Relaxed structures: Ag3PS4

In Ag3PS4, one P atom in 4 was replaced by Se or Mo. All runs used one cell of 32 atoms, in which the atoms and the lattice relaxed.

Se substituting for P in Ag3PS4 (Pmn21), 1 in 4, relaxed in r2SCAN:
32
Lattice="0 6.6756 -6.5351 0 -6.7838 -6.651 -7.7362 0.0541 6.5931" pbc="T T T"
S 0 -0.932 -11.146
Ag -1.684 -1.993 -9.677
Se 0 1.01 -9.715
S 0 2.064 -7.401
S -1.923 -2.035 -7.166
S -3.938 0.66 -7.149
Ag 0 4.814 -6.854
P -3.745 -1.261 -6.471
Ag 0 -0.344 -6.537
Ag -1.71 -4.502 -6.447
Ag -2.045 1.822 -5.962
S -3.8 -1.415 -4.424
S -3.936 5.315 -4.366
S 0 -0.638 -3.97
S -1.762 -4.512 -3.937
S -5.974 2.218 -3.879
S -6.018 -4.529 -3.586
S -1.718 2.201 -3.528
Ag -3.783 -5.928 -3.201
Ag -6.052 -1.939 -3.084
Ag -3.953 0.802 -3.143
Ag -1.73 -2.109 -2.952
P 0 1.187 -2.996
Ag -6.006 4.621 -2.894
S 0 0.83 -0.979
S -2.531 -2.454 -0.611
S -5.813 -1.981 -0.573
S -3.798 0.714 -0.556
S -5.206 4.275 -0.553
Ag -6.026 -4.448 0.146
P -3.991 -1.207 0.122
Ag -5.691 1.876 0.632

Se substituting for P in Ag3PS4 (Pmn21), 1 in 4, relaxed in PBEsol:
32
Lattice="0 6.6021 -6.4174 0 -6.7155 -6.5377 -7.608 0.0567 6.4775" pbc="T T T"
S 0 -0.971 -10.967
Ag -1.707 -1.976 -9.544
Se 0 0.947 -9.499
S 0 1.991 -7.267
S -1.881 -2.036 -7.074
S -3.915 0.672 -7.045
Ag 0 4.889 -6.793
P -3.7 -1.249 -6.351
Ag 0 -0.393 -6.426
Ag -1.68 -4.426 -6.301
Ag -2.037 1.767 -5.887
S -3.698 -1.4 -4.29
S -3.91 5.259 -4.23
S -1.766 -4.457 -3.85
S 0 -0.638 -3.918
S -5.842 2.202 -3.79
S -5.877 -4.455 -3.562
S -1.731 2.204 -3.502
Ag -3.732 -5.856 -3.159
Ag -5.901 -1.92 -3.066
Ag -3.876 0.803 -3.099
P 0 1.207 -2.959
Ag -1.637 -2.124 -2.872
Ag -5.971 4.535 -2.812
S 0 0.878 -0.926
S -2.435 -2.461 -0.568
S -5.727 -1.979 -0.596
S -3.693 0.728 -0.567
S -5.173 4.198 -0.508
P -3.908 -1.192 0.127
Ag -5.928 -4.369 0.176
Ag -5.571 1.823 0.591

Mo substituting for P in Ag3PS4 (Pmn21), 1 in 4, spin-polarized, relaxed in r2SCAN:
32
Lattice="0 6.8634 -6.6266 0 -6.8538 -6.617 -7.702 -0.0048 6.6218" pbc="T T T"
S 0 -0.706 -10.719
Mo 0 1.361 -9.842
Ag -1.701 -2.15 -9.592
S 0 -5.622 -7.646
S 0 1.381 -7.602
S -3.841 0.637 -7.265
S -2.104 -2.201 -7.104
Ag 0 5.709 -6.624
P -3.857 -1.276 -6.489
Ag -2.068 -4.655 -6.4
Ag 0 -0.819 -6.372
Ag -2.034 2.097 -6.221
S -3.982 -1.289 -4.444
S -3.72 5.569 -4.449
S -1.899 -4.497 -3.896
S -5.803 2.361 -3.901
S 0 -0.673 -3.832
S -1.687 2.244 -3.745
Ag -3.87 -5.934 -3.182
Ag -3.832 0.924 -3.187
Ag -1.986 -2.081 -3.074
P 0 1.246 -3.079
Ag -5.716 4.778 -3.079
Ag -6.001 -2.155 -2.97
S -2.218 -2.344 -0.582
S -3.861 0.632 -0.643
S -5.484 4.515 -0.587
S -5.598 -2.206 -0.482
P -3.844 -1.281 0.133
Ag -5.634 -4.659 0.222
Ag -5.668 2.092 0.401
S -6.015 2.239 2.877

Mo substituting for P in Ag3PS4 (Pmn21), 1 in 4, spin-polarized, relaxed in PBEsol:
32
Lattice="0 6.7526 -6.5292 0 -6.7587 -6.5358 -7.5874 0.003 6.5325" pbc="T T T"
S 0 -0.742 -10.556
Mo 0 1.331 -9.724
Ag -1.68 -2.183 -9.475
S 0 -5.548 -7.514
S 0 1.296 -7.494
S -3.771 0.685 -7.169
S -2.045 -2.173 -7.028
Ag 0 5.636 -6.488
P -3.803 -1.24 -6.402
Ag -2.024 -4.574 -6.324
Ag 0 -0.848 -6.252
Ag -1.958 2.098 -6.164
S -3.948 -1.265 -4.348
S -3.64 5.491 -4.345
S -1.897 -4.423 -3.865
S -5.691 2.332 -3.862
S 0 -0.736 -3.772
S -1.696 2.19 -3.721
Ag -3.807 -5.856 -3.123
Ag -3.78 0.899 -3.119
Ag -1.993 -2.064 -3.038
P 0 1.198 -3.04
Ag -5.594 4.692 -3.035
Ag -5.907 -2.18 -2.943
S -2.143 -2.297 -0.587
S -3.817 0.688 -0.637
S -5.445 4.459 -0.584
S -5.542 -2.17 -0.495
P -3.784 -1.237 0.131
Ag -5.563 -4.571 0.209
Ag -5.63 2.102 0.369
S -5.892 2.193 2.811
